Relaxed structures: FeIr3

Biaxial strain was applied to FeIr3 in the (110) plane. Positive strain is tensile. The atoms and the rest of the lattice relaxed, so that the only stress is the imposed one.

FeIr3 (P4/mmm), spin-polarized, relaxed in TM (VASP):
{"group": "P4/mmm", "cell": {"a": 3.786, "c": 3.767}, "sites": [["Fe", "1a", 0, 0, 0], ["Ir", "1c", 0.5, 0.5, 0], ["Ir", "2e", 0, 0.5, 0.5]]}

FeIr3 (P4/mmm), +1.2% biaxial strain in the (110) plane, spin-polarized, relaxed in PBEsol (our DFT code):
{"group": "Cmmm", "cell": {"a": 5.298, "b": 5.394, "c": 3.808}, "sites": [["Fe", "2a", 0, 0, 0], ["Ir", "2b", 0, 0.5, 0], ["Ir", "4f", 0.25, 0.25, 0.5]]}

FeIr3 (P4/mmm), +1.2% biaxial strain in the (110) plane, spin-polarized, relaxed in r2SCAN (our DFT code):
{"group": "Cmmm", "cell": {"a": 5.36, "b": 5.463, "c": 3.83}, "sites": [["Fe", "2a", 0, 0, 0], ["Ir", "2b", 0, 0.5, 0], ["Ir", "4f", 0.25, 0.25, 0.5]]}

FeIr3 (P4/mmm), +1.2% biaxial strain in the (110) plane, spin-polarized, relaxed in TM (VASP):
{"group": "Cmmm", "cell": {"a": 5.321, "b": 5.419, "c": 3.813}, "sites": [["Fe", "2a", 0, 0, 0], ["Ir", "2b", 0, 0.5, 0], ["Ir", "4f", 0.25, 0.25, 0.5]]}

FeIr3 (P4/mmm), +2.4% biaxial strain in the (110) plane, spin-polarized, relaxed in PBEsol (our DFT code):
{"group": "Cmmm", "cell": {"a": 5.269, "b": 5.458, "c": 3.853}, "sites": [["Fe", "2a", 0, 0, 0], ["Ir", "2b", 0, 0.5, 0], ["Ir", "4f", 0.25, 0.25, 0.5]]}

FeIr3 (P4/mmm), +2.4% biaxial strain in the (110) plane, spin-polarized, relaxed in r2SCAN (our DFT code):
{"group": "Cmmm", "cell": {"a": 5.325, "b": 5.527, "c": 3.875}, "sites": [["Fe", "2a", 0, 0, 0], ["Ir", "2b", 0, 0.5, 0], ["Ir", "4f", 0.25, 0.25, 0.5]]}

FeIr3 (P4/mmm), +2.4% biaxial strain in the (110) plane, spin-polarized, relaxed in TM (VASP):
{"group": "Cmmm", "cell": {"a": 5.29, "b": 5.483, "c": 3.858}, "sites": [["Fe", "2a", 0, 0, 0], ["Ir", "2b", 0, 0.5, 0], ["Ir", "4f", 0.25, 0.25, 0.5]]}

FeIr3 (P4/mmm), +3.6% biaxial strain in the (110) plane, spin-polarized, relaxed in PBEsol (our DFT code):
{"group": "Cmmm", "cell": {"a": 5.242, "b": 5.522, "c": 3.898}, "sites": [["Fe", "2a", 0, 0, 0], ["Ir", "2b", 0, 0.5, 0], ["Ir", "4f", 0.25, 0.25, 0.5]]}

FeIr3 (P4/mmm), +3.6% biaxial strain in the (110) plane, spin-polarized, relaxed in r2SCAN (our DFT code):
{"group": "Cmmm", "cell": {"a": 5.293, "b": 5.592, "c": 3.921}, "sites": [["Fe", "2a", 0, 0, 0], ["Ir", "2b", 0, 0.5, 0], ["Ir", "4f", 0.25, 0.25, 0.5]]}

FeIr3 (P4/mmm), +3.6% biaxial strain in the (110) plane, spin-polarized, relaxed in TM (VASP):
{"group": "Cmmm", "cell": {"a": 5.261, "b": 5.547, "c": 3.903}, "sites": [["Fe", "2a", 0, 0, 0], ["Ir", "2b", 0, 0.5, 0], ["Ir", "4f", 0.25, 0.25, 0.5]]}

FeIr3 (P4/mmm), +3.6% biaxial strain in the (110) plane, spin-polarized, relaxed in HSE06 (our DFT code):
{"group": "Cmmm", "cell": {"a": 5.296, "b": 5.599, "c": 3.916}, "sites": [["Fe", "2a", 0, 0, 0], ["Ir", "2b", 0, 0.5, 0], ["Ir", "4f", 0.25, 0.25, 0.5]]}

FeIr3 (P4/mmm), +3.6% biaxial strain in the (110) plane, other dimensions held, spin-polarized, relaxed in PBEsol (our DFT code):
{"group": "Cmmm", "cell": {"a": 5.33, "b": 5.522, "c": 3.898}, "sites": [["Fe", "2a", 0, 0, 0], ["Ir", "2b", 0, 0.5, 0], ["Ir", "4f", 0.25, 0.25, 0.5]]}

FeIr3 (P4/mmm), +3.6% biaxial strain in the (110) plane, other dimensions held, spin-polarized, relaxed in r2SCAN (our DFT code):
{"group": "Cmmm", "cell": {"a": 5.398, "b": 5.592, "c": 3.921}, "sites": [["Fe", "2a", 0, 0, 0], ["Ir", "2b", 0, 0.5, 0], ["Ir", "4f", 0.25, 0.25, 0.5]]}

FeIr3 (P4/mmm), +3.6% biaxial strain in the (110) plane, other dimensions held, spin-polarized, relaxed in TM (VASP):
{"group": "Cmmm", "cell": {"a": 5.354, "b": 5.547, "c": 3.903}, "sites": [["Fe", "2a", 0, 0, 0], ["Ir", "2b", 0, 0.5, 0], ["Ir", "4f", 0.25, 0.25, 0.5]]}
